Hexagonal MgCu6In from first principles

The starting structure is a calculated one from the Alexandria database (agm003771906).

r2SCAN: meta-GGA DFT (our DFT code), gave the structure
HSE06: hybrid DFT (our DFT code), relaxed for itself
PBEsol: plane-wave DFT (our DFT code), relaxed for itself

Computing times, on virtual CPUs of a shared AMD EPYC server
Method | k-points | One run
r2SCAN (our DFT code) | 8×8×8 | 61 s on 1 CPU
PBEsol (our DFT code) | 8×8×8 | 45 s on 1 CPU
OFR2 (VASP) | 8×8×8 | not given
r2SCAN+rVV10 (VASP) | 8×8×8 | not given
HSE06 (our DFT code) | 7×7×7 | 47 s on 8 CPUs
One run is the wall time to compute the 8-atom cell from scratch, at fixed geometry with those k-points, plus any analysis of its bands, orbitals and charges, which differs between methods.

The resistivity is only the part that phonons cause in a perfect, ordered crystal, by the Boltzmann equation with harmonic phonons and no thermal expansion. In tests, half of 74 compounds measured 1.1 to 2 times r2SCAN's value, or 1.2 to 2.1 times PBEsol's, in part from their defects. A quarter measured more, carbides often several times as much, and a few about a third less than was computed. The mean over directions is the inverse of the mean conductivity, and is near a polycrystal's value. HSE06 tends to make a metal's bands too wide and its moments too large, so a GGA is often nearer to measurement. The density of states is a broadened average over interpolated bands, and can be 20% or more from the value at the Fermi level itself.

The crystal is hexagonal (P-6m2). Its primitive cell in POSCAR format:
MgCu6In
1.0
4.3246 0 0
0 2.6751 4.6334
0 -2.6751 4.6334
Mg Cu In
1 6 1
Direct
0 0.0164 0.0164
0 0.507 0.507
0.5 0.1903 0.1903
0 0.0353 0.507
0 0.507 0.0353
0.5 0.1903 0.6686
0.5 0.6686 0.1903
0.5 0.6831 0.6831

Property | r2SCAN | HSE06 | PBEsol
Formation energy (eV/atom) | −0.024 | −0.062 | −0.026
Volume per atom (Å³) | 13.40 | 13.92 | 13.23
Resistivity from phonons at 300 K (mean over directions), in μΩ cm | 6.24 | n/a | 5.94
Bulk modulus (GPa) | n/a | n/a | 122
Density of states at E_F (states/eV per atom) | 0.31 | 0.29 | 0.32

It has no band gap in r2SCAN. It has none in HSE06 either.

At 0 K, r2SCAN finds no imaginary vibration in a supercell of 96 atoms.